Relaxed structures: NbNi2

In NbNi2, one Ni atom in 16 was replaced by Al, Mn or Au. All runs used one cell of 24 atoms, in which the atoms and the lattice relaxed.

NbNi2 (Fd-3m), relaxed in r2SCAN+rVV10:
{"group": "Fd-3m", "origin": 2, "cell": {"a": 6.713}, "sites": [["Nb", "8a", 0.125, 0.125, 0.125], ["Ni", "16d", 0, 0, 0.5]]}

NbNi2 (Fd-3m), relaxed in HSEsol:
{"group": "Fd-3m", "origin": 2, "cell": {"a": 6.661}, "sites": [["Nb", "8a", 0.125, 0.125, 0.125], ["Ni", "16d", 0, 0, 0.5]]}

NbNi2 (Fd-3m), relaxed in HSE06:
{"group": "Fd-3m", "origin": 2, "cell": {"a": 6.718}, "sites": [["Nb", "8a", 0.125, 0.125, 0.125], ["Ni", "16d", 0, 0, 0.5]]}

Al substituting for Ni in NbNi2 (Fd-3m), 1 in 16, relaxed in r2SCAN:
{"group": "R-3m", "cell": {"a": 9.574, "c": 11.654}, "sites": [["Al", "3b", 0, 0, 0.5], ["Nb", "6c", 0, 0, 0.1251], ["Nb", "18h", 0.009, 0.5045, 0.8764], ["Ni", "9d", 0, 0.5, 0.5], ["Ni", "18f", 0, 0.2489, 0], ["Ni", "18h", 0.0843, 0.1686, 0.6656]]}

Al substituting for Ni in NbNi2 (Fd-3m), 1 in 16, relaxed in PBEsol:
{"group": "R-3m", "cell": {"a": 9.533, "c": 11.594}, "sites": [["Al", "3b", 0, 0, 0.5], ["Nb", "6c", 0, 0, 0.125], ["Nb", "18h", 0.0093, 0.5047, 0.8763], ["Ni", "9d", 0, 0.5, 0.5], ["Ni", "18f", 0, 0.2491, 0], ["Ni", "18h", 0.0842, 0.1684, 0.6658]]}

Al substituting for Ni in NbNi2 (Fd-3m), 1 in 16, relaxed in r2SCAN+rVV10:
{"group": "R-3m", "cell": {"a": 9.547, "c": 11.62}, "sites": [["Al", "3b", 0, 0, 0.5], ["Nb", "6c", 0, 0, 0.1251], ["Nb", "18h", 0.0089, 0.5044, 0.8764], ["Ni", "9d", 0, 0.5, 0.5], ["Ni", "18f", 0, 0.2489, 0], ["Ni", "18h", 0.0843, 0.1686, 0.6657]]}

Al substituting for Ni in NbNi2 (Fd-3m), 1 in 16, relaxed in HSEsol:
{"group": "R-3m", "cell": {"a": 9.477, "c": 11.527}, "sites": [["Al", "3b", 0, 0, 0.5], ["Nb", "6c", 0, 0, 0.1256], ["Nb", "18h", 0.0156, 0.5078, 0.8781], ["Ni", "9d", 0, 0.5, 0.5], ["Ni", "18f", 0, 0.249, 0], ["Ni", "18h", 0.0842, 0.1685, 0.6633]]}

Al substituting for Ni in NbNi2 (Fd-3m), 1 in 16, relaxed in HSE06:
{"group": "R-3m", "cell": {"a": 9.556, "c": 11.642}, "sites": [["Al", "3b", 0, 0, 0.5], ["Nb", "6c", 0, 0, 0.1255], ["Nb", "18h", 0.0173, 0.5087, 0.8784], ["Ni", "9d", 0, 0.5, 0.5], ["Ni", "18f", 0, 0.2492, 0], ["Ni", "18h", 0.0842, 0.1684, 0.6625]]}

Mn substituting for Ni in NbNi2 (Fd-3m), 1 in 16, spin-polarized, relaxed in r2SCAN:
{"group": "R-3m", "cell": {"a": 9.584, "c": 11.685}, "sites": [["Mn", "3b", 0, 0, 0.5], ["Nb", "6c", 0, 0, 0.1254], ["Nb", "18h", 0.0078, 0.5039, 0.8754], ["Ni", "9d", 0, 0.5, 0.5], ["Ni", "18f", 0, 0.2496, 0], ["Ni", "18h", 0.0844, 0.1689, 0.664]]}

Mn substituting for Ni in NbNi2 (Fd-3m), 1 in 16, spin-polarized, relaxed in PBEsol:
{"group": "R-3m", "cell": {"a": 9.476, "c": 11.625}, "sites": [["Mn", "3b", 0, 0, 0.5], ["Nb", "6c", 0, 0, 0.1258], ["Nb", "18h", 0.0005, 0.5002, 0.8743], ["Ni", "9d", 0, 0.5, 0.5], ["Ni", "18f", 0, 0.25, 0], ["Ni", "18h", 0.0831, 0.1662, 0.6658]]}

Mn substituting for Ni in NbNi2 (Fd-3m), 1 in 16, spin-polarized, relaxed in r2SCAN+rVV10:
{"group": "R-3m", "cell": {"a": 9.554, "c": 11.651}, "sites": [["Mn", "3b", 0, 0, 0.5], ["Nb", "6c", 0, 0, 0.1253], ["Nb", "18h", 0.0076, 0.5038, 0.8754], ["Ni", "9d", 0, 0.5, 0.5], ["Ni", "18f", 0, 0.2496, 0], ["Ni", "18h", 0.0844, 0.1688, 0.664]]}

Mn substituting for Ni in NbNi2 (Fd-3m), 1 in 16, spin-polarized, relaxed in HSEsol (doubtful):
{"group": "R-3m", "cell": {"a": 9.549, "c": 11.568}, "sites": [["Mn", "3b", 0, 0, 0.5], ["Nb", "6c", 0, 0, 0.1238], ["Nb", "18h", 0.0104, 0.5052, 0.8753], ["Ni", "9d", 0, 0.5, 0.5], ["Ni", "18f", 0, 0.2497, 0], ["Ni", "18h", 0.0848, 0.1695, 0.664]]}

Mn substituting for Ni in NbNi2 (Fd-3m), 1 in 16, spin-polarized, relaxed in HSE06 (doubtful):
{"group": "R-3m", "cell": {"a": 9.663, "c": 11.669}, "sites": [["Mn", "3b", 0, 0, 0.5], ["Nb", "6c", 0, 0, 0.1239], ["Nb", "18h", 0.0103, 0.5051, 0.8753], ["Ni", "9d", 0, 0.5, 0.5], ["Ni", "18f", 0, 0.2499, 0], ["Ni", "18h", 0.0847, 0.1694, 0.6641]]}

Au substituting for Ni in NbNi2 (Fd-3m), 1 in 16, spin-polarized, relaxed in r2SCAN:
{"group": "R-3m", "cell": {"a": 9.603, "c": 11.84}, "sites": [["Au", "3b", 0, 0, 0.5], ["Nb", "6c", 0, 0, 0.1216], ["Nb", "18h", 0.0083, 0.5042, 0.8757], ["Ni", "9d", 0, 0.5, 0.5], ["Ni", "18f", 0, 0.2504, 0], ["Ni", "18h", 0.084, 0.1681, 0.6735]]}

Au substituting for Ni in NbNi2 (Fd-3m), 1 in 16, spin-polarized, relaxed in PBEsol:
{"group": "R-3m", "cell": {"a": 9.529, "c": 11.776}, "sites": [["Au", "3b", 0, 0, 0.5], ["Nb", "6c", 0, 0, 0.1214], ["Nb", "18h", 0.0094, 0.5047, 0.8759], ["Ni", "9d", 0, 0.5, 0.5], ["Ni", "18f", 0, 0.25, 0], ["Ni", "18h", 0.0841, 0.1681, 0.6738]]}

Au substituting for Ni in NbNi2 (Fd-3m), 1 in 16, spin-polarized, relaxed in r2SCAN+rVV10:
{"group": "R-3m", "cell": {"a": 9.572, "c": 11.8}, "sites": [["Au", "3b", 0, 0, 0.5], ["Nb", "6c", 0, 0, 0.1215], ["Nb", "18h", 0.0081, 0.504, 0.8756], ["Ni", "9d", 0, 0.5, 0.5], ["Ni", "18f", 0, 0.2504, 0], ["Ni", "18h", 0.0841, 0.1681, 0.6734]]}

Au substituting for Ni in NbNi2 (Fd-3m), 1 in 16, spin-polarized, relaxed in HSEsol:
{"group": "R-3m", "cell": {"a": 9.526, "c": 11.776}, "sites": [["Au", "3b", 0, 0, 0.5], ["Nb", "6c", 0, 0, 0.1206], ["Nb", "18h", 0.0079, 0.504, 0.8756], ["Ni", "9d", 0, 0.5, 0.5], ["Ni", "18f", 0, 0.2508, 0], ["Ni", "18h", 0.0836, 0.1672, 0.6738]]}

Au substituting for Ni in NbNi2 (Fd-3m), 1 in 16, spin-polarized, relaxed in HSE06 (doubtful):
{"group": "R-3m", "cell": {"a": 9.626, "c": 11.924}, "sites": [["Au", "3b", 0, 0, 0.5], ["Nb", "6c", 0, 0, 0.1209], ["Nb", "18h", 0.0073, 0.5036, 0.8755], ["Ni", "9d", 0, 0.5, 0.5], ["Ni", "18f", 0, 0.2508, 0], ["Ni", "18h", 0.0834, 0.1668, 0.674]]}
